Relaxed structures: Pd2CuSn

In Pd2CuSn, every Sn atom was replaced by Al, Ge or In. Each began in the structure of Pd2CuSn, and the atoms and the lattice relaxed within its symmetry.

Pd2CuSn (Fm-3m), unstable to distortion according to a learned potential, relaxed in BEEF-vdW (VASP):
{"group": "Fm-3m", "cell": {"a": 6.382}, "sites": [["Cu", "4a", 0, 0, 0], ["Pd", "8c", 0.25, 0.25, 0.25], ["Sn", "4b", 0, 0, 0.5]]}

Pd2CuAl (Fm-3m), unstable to distortion according to a learned potential, relaxed in r2SCAN (VASP):
{"group": "Fm-3m", "cell": {"a": 6.015}, "sites": [["Al", "4b", 0, 0, 0.5], ["Cu", "4a", 0, 0, 0], ["Pd", "8c", 0.25, 0.25, 0.25]]}

Pd2CuAl (Fm-3m), unstable to distortion according to a learned potential, relaxed in PBEsol (VASP):
{"group": "Fm-3m", "cell": {"a": 5.987}, "sites": [["Al", "4b", 0, 0, 0.5], ["Cu", "4a", 0, 0, 0], ["Pd", "8c", 0.25, 0.25, 0.25]]}

Pd2CuAl (Fm-3m), unstable to distortion according to a learned potential, relaxed in BEEF-vdW (VASP):
{"group": "Fm-3m", "cell": {"a": 6.109}, "sites": [["Al", "4b", 0, 0, 0.5], ["Cu", "4a", 0, 0, 0], ["Pd", "8c", 0.25, 0.25, 0.25]]}

Pd2CuGe (Fm-3m), unstable to distortion according to a learned potential, relaxed in PBEsol (VASP):
{"group": "Fm-3m", "cell": {"a": 6.025}, "sites": [["Cu", "4a", 0, 0, 0], ["Ge", "4b", 0, 0, 0.5], ["Pd", "8c", 0.25, 0.25, 0.25]]}

Pd2CuGe (Fm-3m), unstable to distortion according to a learned potential, relaxed in BEEF-vdW (VASP):
{"group": "Fm-3m", "cell": {"a": 6.169}, "sites": [["Cu", "4a", 0, 0, 0], ["Ge", "4b", 0, 0, 0.5], ["Pd", "8c", 0.25, 0.25, 0.25]]}

Pd2CuIn (Fm-3m), unstable to distortion according to a learned potential, relaxed in r2SCAN (VASP):
{"group": "Fm-3m", "cell": {"a": 6.261}, "sites": [["Cu", "4a", 0, 0, 0], ["In", "4b", 0, 0, 0.5], ["Pd", "8c", 0.25, 0.25, 0.25]]}

Pd2CuIn (Fm-3m), unstable to distortion according to a learned potential, relaxed in PBEsol (VASP):
{"group": "Fm-3m", "cell": {"a": 6.215}, "sites": [["Cu", "4a", 0, 0, 0], ["In", "4b", 0, 0, 0.5], ["Pd", "8c", 0.25, 0.25, 0.25]]}

Pd2CuIn (Fm-3m), unstable to distortion according to a learned potential, relaxed in BEEF-vdW (VASP):
{"group": "Fm-3m", "cell": {"a": 6.376}, "sites": [["Cu", "4a", 0, 0, 0], ["In", "4b", 0, 0, 0.5], ["Pd", "8c", 0.25, 0.25, 0.25]]}

Pd2CuGe (Fm-3m), held on the lattice of Pd2CuSn, relaxed in r2SCAN (VASP):
{"group": "Fm-3m", "cell": {"a": 6.276}, "sites": [["Cu", "4a", 0, 0, 0], ["Ge", "4b", 0, 0, 0.5], ["Pd", "8c", 0.25, 0.25, 0.25]]}

Pd2CuGe (Fm-3m), held on the lattice of Pd2CuSn, relaxed in PBEsol (VASP):
{"group": "Fm-3m", "cell": {"a": 6.232}, "sites": [["Cu", "4a", 0, 0, 0], ["Ge", "4b", 0, 0, 0.5], ["Pd", "8c", 0.25, 0.25, 0.25]]}

Pd2CuGe (Fm-3m), held on the lattice of Pd2CuSn, relaxed in BEEF-vdW (VASP):
{"group": "Fm-3m", "cell": {"a": 6.382}, "sites": [["Cu", "4a", 0, 0, 0], ["Ge", "4b", 0, 0, 0.5], ["Pd", "8c", 0.25, 0.25, 0.25]]}
